Hf3Bi2Sb (Cmcm)

The starting structure is a calculated one, made by putting other elements into a structure from the Materials Project or the Crystallography Open Database and relaxing it with the learned potential PET-OMat.

Structure relaxed by r2SCAN in our DFT code. Also run on that structure: the hybrid HSE06 (our DFT code). Relaxed separately: PBEsol (our DFT code) and the machine-learned potential MACE-MPA-0.

Computing times, on virtual CPUs of a shared AMD EPYC server
Method | k-points | One run
r2SCAN (our DFT code) | 9×9×2 | 92 s on 2 CPUs
r2SCAN (VASP) | 9×9×2 | not given
PBEsol (our DFT code) | 9×9×2 | 1.7 min on 1 CPU
r2SCAN+SOC (our DFT code) | 9×9×2 | 2.2 min on 6 CPUs
HSE06 (our DFT code) | 9×9×2 | 95 s on 16 CPUs
HSE12s (our DFT code) | 9×9×2 | 94 s on 16 CPUs
MACE-MPA-0 | n/a | under 1 s on 1 CPU
One run is the wall time to compute the 12-atom cell from scratch, at fixed geometry with those k-points, plus any analysis of its bands, orbitals and charges, which differs between methods.

HSE06 tends to make a metal's bands too wide and its moments too large, so a GGA is often nearer to measurement. The density of states is a broadened average over interpolated bands, and can be 20% or more from the value at the Fermi level itself.

Property | Method and value
Formation energy (eV/atom) | r2SCAN gives −0.383, PBEsol gives −0.387, MACE-MPA-0 gives −0.291
Volume per atom (Å³) | r2SCAN gives 24.02, PBEsol gives 23.32, MACE-MPA-0 gives 24.05
Bulk modulus (GPa) | PBEsol gives 104, MACE-MPA-0 gives 83
Density of states within 0.4 eV of E_F (states/eV per atom) | r2SCAN gives 0.48, HSE06 gives 0.41, PBEsol gives 0.50
Shear modulus (GPa) | PBEsol gives 60, MACE-MPA-0 gives 45
Debye temperature from elasticity (K) | PBEsol gives 252, MACE-MPA-0 gives 219
Highest phonon at Γ (cm⁻¹) | PBEsol gives 177, MACE-MPA-0 gives 128

It has no band gap in r2SCAN, and the states at the Fermi level are mainly Hf d. It has none in HSE06 or HSE12s either.

At 0 K, PBEsol finds no imaginary vibration at the zone centre.

Orthorhombic, Cmcm (No. 63), with a = 3.785 Å, b = 10.664 Å, c = 14.280 Å
Sb 4c (0, 0.1773, 1/4)
Hf 4c (0, 0.1085, 3/4), 8f (0, 0.5727, 0.1126)
Bi 8f (0, 0.1414, 0.5499)